Crystal record: LaLuNi4Ga2 (P-6m2)

This crystal was modelled from LaYNi4Ga2 (P-6m2) by replacing Y by Lu.

Method
PBEsol: plane-wave DFT (our DFT code), gave the structure
HSE06: hybrid DFT (our DFT code), relaxed for itself
PET-OMat-S: machine-learned potential, relaxed for itself
r2SCAN: meta-GGA DFT (our DFT code), relaxed for itself

Computing times, on virtual CPUs of a shared AMD EPYC server
Method | k-points | One run
PBEsol (our DFT code) | 11×11×4 | 90 s on 1 CPU
r2SCAN (our DFT code) | 11×11×4 | 1.7 min on 1 CPU
mBEEF (VASP) | 11×11×4 | not given
HSE12s (our DFT code) | 9×9×3 | 1.8 min on 6 CPUs
HSE06 (our DFT code) | 9×9×3 | 1.8 min on 6 CPUs
PET-OMat-S | n/a | under 1 s on 1 CPU
One run is the wall time to compute the 8-atom cell from scratch, at fixed geometry with those k-points, plus any analysis of its bands, orbitals and charges, which differs between methods.

The properties listed below are for a state with no moment on Ni. HSE06 tends to make a metal's bands too wide and its moments too large, so a GGA is often nearer to measurement. The density of states is a broadened average over interpolated bands, and can be 20% or more from the value at the Fermi level itself.

Properties
Property | PBEsol | HSE06 | PET-OMat-S | r2SCAN
Formation energy (eV/atom) | −0.532 | −0.556 | −0.543 | −0.524
Volume per atom (Å³) | 16.34 | 16.86 | 16.98 | 16.76
Bulk modulus (GPa) | 100 | 96 | 90 | 97
Density of states at E_F (states/eV per atom) | 0.58 | 0.43 | n/a | 0.56
Shear modulus (GPa) | 39 | 37 | 37 | 37
Debye temperature from elasticity (K) | 278 | 272 | 272 | 272
Highest phonon at Γ (cm⁻¹) | 251 | 237 | 241 | 250

It has no band gap in PBEsol. It has none in HSE12s or HSE06 either.

Stability
At 0 K, PBEsol finds no imaginary vibration at the zone centre.

Structure
The crystal is hexagonal (P-6m2). Its primitive cell in extended XYZ format, in Å:
8
Lattice="-2.0551 3.5596 0 -2.0551 -3.5596 0 0 0 8.9322" pbc="T T T"
Ni 0 0 2.899
Ni 0 0 6.033
Ni -2.055 -1.187 1.838
Ni -2.055 -1.187 7.094
Ga -2.055 1.187 2.399
Ga -2.055 1.187 6.533
Lu -2.055 -1.187 4.466
La 0 0 0